Trigonal NiAuAgSn2 from first principles

NiAuAgSn2 was derived from PdAuAgSn2 (P3m1; itself made from Pd2AuSn2 by substitution) by replacing Pd by Ni.

Method
Structure relaxed by PBEsol in our DFT code. Relaxed separately: the hybrid HSE06 (our DFT code) and the machine-learned potential PET-OMat-S.

Computing times, on virtual CPUs of a shared AMD EPYC server
Method | k-points | One run
PBEsol (our DFT code) | 10×10×7 | 43 s on 1 CPU
r2SCAN (VASP) | 10×10×7 | not given
OFR2 (VASP) | 10×10×7 | not given
HSE06 (our DFT code) | 8×8×6 | 80 s on 4 CPUs
RPA@r2SCAN (VASP) | n/a | not given
PET-OMat-S | n/a | 1.3 s on 1 CPU
PBEsol+DMFT (w2dynamics) | 12×12×8 | not given
One run is the wall time to compute the 5-atom cell from scratch, at fixed geometry with those k-points, plus any analysis of its bands, orbitals and charges, which differs between methods. The RPA's time for a cell covers about twenty starts of its program, on the primitive cell and several k-meshes, which count as one run. DMFT's k-points and times are for primitive cells, which can have fewer atoms, and one run covers its bands and all the iterations of its loop.

A machine-learned potential finds that this structure, once disturbed, distorts and gains at least 74 meV per atom. PBEsol: This metal's shear constants change too much with the k-mesh or smearing to give. The properties listed below are for a state with no moment on Ni. HSE06 tends to make a metal's bands too wide and its moments too large, so a GGA is often nearer to measurement. The density of states is a broadened average over interpolated bands, and can be 20% or more from the value at the Fermi level itself.

Structure
data_NiAuAgSn2
_symmetry_space_group_name_H-M 'P3m1'
_symmetry_Int_Tables_number 156
_cell_length_a 4.411
_cell_length_b 4.411
_cell_length_c 5.617
_cell_angle_alpha 90
_cell_angle_beta 90
_cell_angle_gamma 120
loop_
_atom_site_label
_atom_site_fract_x
_atom_site_fract_y
_atom_site_fract_z
Ni1 0 0 0.517
Ag1 0.3333 0.6667 0.798
Sn1 0.3333 0.6667 0.2798
Sn2 0.6667 0.3333 0.6212
Au1 0 0 0.0339

Properties
Property | Method and value
Formation energy (eV/atom) | PBEsol gives −0.040, HSE06 gives −0.006, PET-OMat-S gives −0.022
Volume per atom (Å³) | PBEsol gives 18.93, HSE06 gives 19.36, PET-OMat-S gives 19.88
Bulk modulus (GPa) | PBEsol gives 104, HSE06 gives 93, PET-OMat-S gives 84
Density of states at E_F (states/eV per atom) | PBEsol gives 0.32, HSE06 gives 0.25

It has no band gap in PBEsol. It has none in HSE06 either. Dynamical mean-field theory (PBEsol+DMFT in w2dynamics; U = 8.5 eV and J = 0.93 eV on Ni d) describes the paramagnet at 600 K. Such results depend on U and J. The paramagnet is a Fermi liquid. It has a mass enhancement of 1.1 and no large unscreened d moment.

Stability
At 0 K, PET-OMat-S finds it unstable, with imaginary vibration in a supercell of 40 atoms (down to 34i cm⁻¹). The RPA's numerical error is about 5 meV per atom in a crystal with a clear gap and 15 in one without, or at times three times that, so it doesn't resolve smaller differences. Its formation energies count from magnetic elements whose own energies can be 0.1 to 0.2 eV per atom off. In RPA@r2SCAN (VASP), at the PBEsol geometry and so with some strain energy, this crystal's formation energy from the elements is −0.002 eV/atom.